Computed properties of Ba2MgSe3 (Immm)

This crystal was derived from Ca2MgSe3 (Immm) by replacing Ca by Ba.

How was it computed?
The geometry is from HSE06 (VASP, 520 eV cutoff) under symmetry constraints. Values from r2SCAN (VASP) and the machine-learned potential PET-MAD-S 1.6 follow a separate relaxation.

Computing times, on virtual CPUs of a shared Intel Xeon server
Method | k-points | One run
HSE06 (VASP) | 3×3×3 | 13 min on 1 CPU
r2SCAN (VASP) | 6×6×6 | 4.5 min on 1 CPU
LAK (VASP) | 6×6×6 | 6 min on 2 CPUs
TASK (VASP) | 6×6×6 | 4 min on 1 CPU
revM06 (VASP) | 4×4×4 | 4.2 min on 16 CPUs
PET-MAD-S 1.6 | n/a | under 1 s on 1 CPU
One run is the wall time to compute the 6-atom cell from scratch, at fixed geometry with those k-points, plus any analysis of its bands, orbitals and charges, which differs between methods. Semilocal runs correct the energies, forces and stresses of HSE06 (VASP) for a coarse k-mesh, and a single run's time leaves them out.

A machine-learned potential finds that this structure, once disturbed, distorts and gains at least 23 meV per atom. Optical values are for the mean permittivity over polarisations, from direct transitions, broadened by 0.1 eV or more, and lack excitons, local fields and phonons. They have a k-mesh of their own (10×10×10), which can leave them a few per cent off. For HSE06 they come from its own bands, often on a coarser mesh. The onset of absorption is not the band gap. In tests on known crystals, it was typically 23% too low in PBEsol and 8% too low in r2SCAN, but 9% too high with the hybrid HSE06. In tests on transparent crystals, the index at 589 nm was typically 11% too high in PBEsol and 6% too high in r2SCAN, and 3 or 4% off with the hybrid HSE06. The HSE06 k-mesh is coarse, which can put its gap about 0.1 eV off.

Where are the atoms?
The crystal is orthorhombic, Immm (No. 71), with a = 4.337 Å, b = 6.461 Å, c = 13.286 Å. Its sites are Mg 2a (0, 0, 0); Ba 4i (0, 0, 0.3302); Se 2d (0, 1/2, 0), 4j (1/2, 0, 0.1392). Ba has 6 Se at 3.13 to 3.34 Å; Mg has 6 Se at 2.85 to 3.23 Å.

What is known of its stability?
At 0 K, PBEsol in the program VASP finds it unstable, with imaginary vibration at the zone centre (down to 118i cm⁻¹).

What does the calculation predict?
Property | Method and value
Band gap (eV) | HSE06 gives 2.79, r2SCAN gives 2.35
Formation energy (eV/atom) | HSE06 gives −1.862, r2SCAN gives −1.934, PET-MAD-S 1.6 gives −1.982
Volume per atom (Å³) | HSE06 gives 31.03, r2SCAN gives 31.25, PET-MAD-S 1.6 gives 30.93
Onset of strong absorption (10 per μm), in eV | HSE06 gives 3.56, r2SCAN gives 3.07
Reflectance at 589 nm (%) | HSE06 gives 17.2, r2SCAN gives 19.2
Refractive index at 589 nm | HSE06 gives 2.42, r2SCAN gives 2.56

In HSE06 the gap is indirect; the valence edge is mainly Se p. revM06 typically makes a semiconductor's gap 1.3 eV too wide. The hybrid revM06 in the program VASP disagrees on the band gap, giving 4.17 eV. PBEsol in the program VASP disagrees on the reflectance at 589 nm, giving 26.2%.